Co8InSiAl6 (Fmmm)

This crystal was built from Co4GaAl3 (Pmmm) by replacing 50% of the Ga by In in an ordered pattern, then replacing Ga by Si.

How was it computed?
PBEsol: plane-wave DFT (VASP), gave the structure
MACE-MPA-0: machine-learned potential, relaxed for itself
r2SCAN: meta-GGA DFT (VASP), at the PBEsol geometry

Computing times, on virtual CPUs of a shared Intel Xeon server
Method | k-points | One run
PBEsol (VASP) | 7×7×7 | 4.2 min on 16 CPUs
r2SCAN (VASP) | 7×7×7 | 16 min on 16 CPUs
MACE-MPA-0 | n/a | 1 s on 1 CPU
One run is the wall time to compute the 16-atom cell from scratch, at fixed geometry with those k-points, plus any analysis of its bands, orbitals and charges, which differs between methods.

The spins were started parallel, and another order may lie lower.

Where are the atoms?
The crystal is orthorhombic (Fmmm). Its primitive cell in POSCAR format:
Co8InSiAl6
1.0
-2.8926 4.0175 0
-2.8926 -4.0175 0
2.8926 0 7.9808
Al Co In Si
6 8 1 1
Direct
0.2481 0.7481 0.4963
0.7519 0.2519 0.5037
0.8785 0.876 0.2545
0.376 0.3785 0.2545
0.1215 0.124 0.7455
0.624 0.6215 0.7455
0 0 0
0.5 0.5 0
0.25 0.25 0.5
0.75 0.75 0.5
0.39 0.89 0.2505
0.8605 0.3605 0.2505
0.61 0.11 0.7495
0.1395 0.6395 0.7495
0 0.5 0
0.5 0 0

What is known of its stability?
At 0 K, MACE-MPA-0 finds no imaginary vibration in a supercell of 64 atoms.

What does the calculation predict?
Formation energy (eV/atom): PBEsol gives −0.493, MACE-MPA-0 gives −0.457
Spin moment per atom (μB): PBEsol gives 0.08, r2SCAN gives 0.18
Volume per atom (Å³): PBEsol gives 11.59, MACE-MPA-0 gives 11.91
Bulk modulus (GPa): MACE-MPA-0 gives 184

It has no band gap in PBEsol, and the states at the Fermi level are mainly Co d.